Relaxed structures: InAl7As7P

Hydrostatic pressure was applied to InAl7As7P. The atoms and the lattice relaxed at each pressure.

InAl7As7P (Cm), relaxed in r2SCAN (VASP):
{"group": "Cm", "cell": {"a": 13.382, "b": 4.029, "c": 13.962, "beta": 100.0}, "sites": [["Al", "2a", 0.0008, 0, 0.5048], ["Al", "2a", 0.2471, 0.5, 0.1265], ["Al", "2a", 0.2482, 0, 0.8752], ["Al", "2a", 0.2494, 0.5, 0.6244], ["Al", "2a", 0.2517, 0, 0.3733], ["Al", "2a", 0.4983, 0.5, 0.9951], ["Al", "2a", 0.4989, 0, 0.7499], ["As", "2a", 0.1848, 0, 0.032], ["As", "2a", 0.186, 0.5, 0.7808], ["As", "2a", 0.1874, 0, 0.5297], ["As", "2a", 0.4319, 0.5, 0.1461], ["As", "2a", 0.4352, 0, 0.9037], ["As", "2a", 0.4364, 0.5, 0.6583], ["As", "2a", 0.4371, 0, 0.4152], ["In", "2a", 0.0064, 0.5, 0.2513], ["P", "2a", 0.2002, 0.5, 0.2837]]}

InAl7As7P (Cm), at 2 GPa, relaxed in r2SCAN (VASP):
{"group": "Cm", "cell": {"a": 13.271, "b": 3.996, "c": 13.845, "beta": 100.01}, "sites": [["Al", "2a", 0.0009, 0, 0.5048], ["Al", "2a", 0.247, 0.5, 0.1264], ["Al", "2a", 0.2481, 0, 0.8752], ["Al", "2a", 0.2494, 0.5, 0.6244], ["Al", "2a", 0.2516, 0, 0.3733], ["Al", "2a", 0.4983, 0.5, 0.9949], ["Al", "2a", 0.4989, 0, 0.7499], ["As", "2a", 0.1847, 0, 0.032], ["As", "2a", 0.1861, 0.5, 0.7808], ["As", "2a", 0.1875, 0, 0.5296], ["As", "2a", 0.4318, 0.5, 0.1459], ["As", "2a", 0.4351, 0, 0.9037], ["As", "2a", 0.4364, 0.5, 0.6584], ["As", "2a", 0.4371, 0, 0.4153], ["In", "2a", 0.0066, 0.5, 0.2515], ["P", "2a", 0.2004, 0.5, 0.2838]]}

InAl7As7P (Cm), at 2 GPa, relaxed in PBEsol (GPAW):
{"group": "Cm", "cell": {"a": 13.271, "b": 3.998, "c": 13.843, "beta": 100.02}, "sites": [["Al", "2a", 0.0007, 0, 0.5044], ["Al", "2a", 0.247, 0.5, 0.1268], ["Al", "2a", 0.2483, 0, 0.8754], ["Al", "2a", 0.2492, 0.5, 0.6242], ["Al", "2a", 0.2511, 0, 0.3729], ["Al", "2a", 0.4986, 0.5, 0.9952], ["Al", "2a", 0.4991, 0, 0.7499], ["As", "2a", 0.1852, 0, 0.0323], ["As", "2a", 0.1862, 0.5, 0.7809], ["As", "2a", 0.1874, 0, 0.5294], ["As", "2a", 0.4323, 0.5, 0.1468], ["As", "2a", 0.4353, 0, 0.9039], ["As", "2a", 0.4363, 0.5, 0.6582], ["As", "2a", 0.4369, 0, 0.4145], ["In", "2a", 0.0067, 0.5, 0.2515], ["P", "2a", 0.1997, 0.5, 0.2838]]}

InAl7As7P (Cm), at 4 GPa, relaxed in r2SCAN (VASP):
{"group": "Cm", "cell": {"a": 13.172, "b": 3.965, "c": 13.739, "beta": 100.01}, "sites": [["Al", "2a", 0.001, 0, 0.5049], ["Al", "2a", 0.2468, 0.5, 0.1264], ["Al", "2a", 0.2481, 0, 0.8753], ["Al", "2a", 0.2494, 0.5, 0.6243], ["Al", "2a", 0.2515, 0, 0.3733], ["Al", "2a", 0.4983, 0.5, 0.9948], ["Al", "2a", 0.499, 0, 0.7499], ["As", "2a", 0.1847, 0, 0.032], ["As", "2a", 0.1861, 0.5, 0.7808], ["As", "2a", 0.1875, 0, 0.5296], ["As", "2a", 0.4317, 0.5, 0.1458], ["As", "2a", 0.435, 0, 0.9036], ["As", "2a", 0.4363, 0.5, 0.6584], ["As", "2a", 0.437, 0, 0.4154], ["In", "2a", 0.0068, 0.5, 0.2516], ["P", "2a", 0.2006, 0.5, 0.2839]]}

InAl7As7P (Cm), at 4 GPa, relaxed in PBEsol (GPAW):
{"group": "Cm", "cell": {"a": 13.168, "b": 3.967, "c": 13.732, "beta": 100.03}, "sites": [["Al", "2a", 0.0008, 0, 0.5045], ["Al", "2a", 0.2469, 0.5, 0.1268], ["Al", "2a", 0.2482, 0, 0.8754], ["Al", "2a", 0.2492, 0.5, 0.6241], ["Al", "2a", 0.251, 0, 0.3729], ["Al", "2a", 0.4986, 0.5, 0.9951], ["Al", "2a", 0.4991, 0, 0.7498], ["As", "2a", 0.1852, 0, 0.0323], ["As", "2a", 0.1862, 0.5, 0.7808], ["As", "2a", 0.1874, 0, 0.5293], ["As", "2a", 0.4322, 0.5, 0.1466], ["As", "2a", 0.4352, 0, 0.9038], ["As", "2a", 0.4362, 0.5, 0.6583], ["As", "2a", 0.4369, 0, 0.4146], ["In", "2a", 0.0069, 0.5, 0.2516], ["P", "2a", 0.1999, 0.5, 0.2839]]}

InAl7As7P (Cm), at 6 GPa, relaxed in r2SCAN (VASP):
{"group": "Cm", "cell": {"a": 13.081, "b": 3.938, "c": 13.643, "beta": 100.01}, "sites": [["Al", "2a", 0.0011, 0, 0.5049], ["Al", "2a", 0.2467, 0.5, 0.1263], ["Al", "2a", 0.248, 0, 0.8753], ["Al", "2a", 0.2494, 0.5, 0.6243], ["Al", "2a", 0.2515, 0, 0.3733], ["Al", "2a", 0.4983, 0.5, 0.9947], ["Al", "2a", 0.4991, 0, 0.7498], ["As", "2a", 0.1847, 0, 0.032], ["As", "2a", 0.1861, 0.5, 0.7808], ["As", "2a", 0.1876, 0, 0.5296], ["As", "2a", 0.4316, 0.5, 0.1457], ["As", "2a", 0.4349, 0, 0.9035], ["As", "2a", 0.4363, 0.5, 0.6584], ["As", "2a", 0.437, 0, 0.4155], ["In", "2a", 0.0069, 0.5, 0.2518], ["P", "2a", 0.2008, 0.5, 0.284]]}

InAl7As7P (Cm), at 6 GPa, relaxed in PBEsol (GPAW):
{"group": "Cm", "cell": {"a": 13.074, "b": 3.938, "c": 13.633, "beta": 100.04}, "sites": [["Al", "2a", 0.0009, 0, 0.5046], ["Al", "2a", 0.2468, 0.5, 0.1267], ["Al", "2a", 0.2481, 0, 0.8754], ["Al", "2a", 0.2492, 0.5, 0.6241], ["Al", "2a", 0.251, 0, 0.3729], ["Al", "2a", 0.4986, 0.5, 0.9949], ["Al", "2a", 0.4991, 0, 0.7498], ["As", "2a", 0.1851, 0, 0.0323], ["As", "2a", 0.1863, 0.5, 0.7808], ["As", "2a", 0.1875, 0, 0.5293], ["As", "2a", 0.4321, 0.5, 0.1465], ["As", "2a", 0.4351, 0, 0.9038], ["As", "2a", 0.4361, 0.5, 0.6583], ["As", "2a", 0.4368, 0, 0.4147], ["In", "2a", 0.0071, 0.5, 0.2517], ["P", "2a", 0.2002, 0.5, 0.284]]}

InAl7As7P (Cm), at 8 GPa, relaxed in r2SCAN (VASP):
{"group": "Cm", "cell": {"a": 12.998, "b": 3.913, "c": 13.555, "beta": 100.02}, "sites": [["Al", "2a", 0.0011, 0, 0.505], ["Al", "2a", 0.2466, 0.5, 0.1263], ["Al", "2a", 0.248, 0, 0.8753], ["Al", "2a", 0.2494, 0.5, 0.6243], ["Al", "2a", 0.2514, 0, 0.3733], ["Al", "2a", 0.4983, 0.5, 0.9945], ["Al", "2a", 0.4991, 0, 0.7498], ["As", "2a", 0.1846, 0, 0.032], ["As", "2a", 0.1861, 0.5, 0.7808], ["As", "2a", 0.1876, 0, 0.5296], ["As", "2a", 0.4315, 0.5, 0.1456], ["As", "2a", 0.4348, 0, 0.9035], ["As", "2a", 0.4363, 0.5, 0.6585], ["As", "2a", 0.437, 0, 0.4156], ["In", "2a", 0.0071, 0.5, 0.2519], ["P", "2a", 0.2011, 0.5, 0.2841]]}

InAl7As7P (Cm), at 8 GPa, relaxed in PBEsol (GPAW):
{"group": "Cm", "cell": {"a": 12.988, "b": 3.913, "c": 13.541, "beta": 100.05}, "sites": [["Al", "2a", 0.0009, 0, 0.5047], ["Al", "2a", 0.2467, 0.5, 0.1267], ["Al", "2a", 0.248, 0, 0.8754], ["Al", "2a", 0.2491, 0.5, 0.6241], ["Al", "2a", 0.251, 0, 0.3729], ["Al", "2a", 0.4987, 0.5, 0.9948], ["Al", "2a", 0.4992, 0, 0.7497], ["As", "2a", 0.1851, 0, 0.0323], ["As", "2a", 0.1863, 0.5, 0.7808], ["As", "2a", 0.1875, 0, 0.5293], ["As", "2a", 0.432, 0.5, 0.1464], ["As", "2a", 0.4349, 0, 0.9037], ["As", "2a", 0.436, 0.5, 0.6584], ["As", "2a", 0.4368, 0, 0.4148], ["In", "2a", 0.0073, 0.5, 0.2519], ["P", "2a", 0.2004, 0.5, 0.2841]]}
